Crystal record: Rb2TiCl2I4 (C2/m)

Rb2TiCl2I4 was derived from Rb2ZrCl2I4 (C2/m) by replacing Zr by Ti.

r2SCAN: meta-GGA DFT (our DFT code), gave the structure
HSE06: hybrid DFT (our DFT code), relaxed for itself
PBEsol: plane-wave DFT (our DFT code), relaxed for itself

Computing times, on virtual CPUs of a shared Intel Xeon server
Method | k-points | One run
r2SCAN (our DFT code) | 4×4×4 | 2.1 min on 1 CPU
PBEsol (our DFT code) | 4×4×4 | 84 s on 1 CPU
DD-r2SCANH (VASP) | 2×2×2 | not given
HSE06 (our DFT code) | 3×3×3 | 55 s on 2 CPUs
One run is the wall time to compute the 9-atom cell from scratch, at fixed geometry with those k-points, plus any analysis of its bands, orbitals and charges, which differs between methods. One run of DD-r2SCANH (VASP) leaves out the run for its permittivity. Semilocal runs correct the energies, forces and stresses of HSE06 (our DFT code) for a coarse k-mesh, and a single run's time leaves them out.

Spin-orbit coupling is left out of the properties listed below, though the crystal holds I. The formation energy's elemental references include the I2 molecule. The HSE06 k-mesh is coarse, which can put its gap about 0.05 eV off.

data_Rb2TiCl2I4
_symmetry_space_group_name_H-M 'C2/m'
_symmetry_Int_Tables_number 12
_cell_length_a 12.859
_cell_length_b 8.033
_cell_length_c 6.498
_cell_angle_alpha 90
_cell_angle_beta 98.15
_cell_angle_gamma 90
loop_
_atom_site_label
_atom_site_fract_x
_atom_site_fract_y
_atom_site_fract_z
Cl1 0.1393 0 0.2668
Rb1 0.6591 0 0.2954
Ti1 0 0 0
I1 0.4002 0.2538 0.2031

Ti has 2 Cl at 2.31 and 4 I at 2.79 Å.

Property | r2SCAN | HSE06 | PBEsol
Band gap (eV) | 1.18 | 2.03 | 0.91
Formation energy (eV/atom) | −1.631 | −1.498 | −1.469
Volume per atom (Å³) | 36.91 | 38.84 | 34.78
Bulk modulus (GPa) | n/a | n/a | 12
Harmonic-mean hole mass (m_e) | n/a | 1.30 | 1.05
Shear modulus (GPa) | n/a | n/a | 6

In r2SCAN the valence edge is mainly I p; the conduction edge is mainly Ti d. The hybrid DD-r2SCANH in the program VASP disagrees on the band gap, giving 2.68 eV.

At 0 K, r2SCAN finds no imaginary vibration at the zone centre, though HSE06 finds a vibration that is very soft or unstable.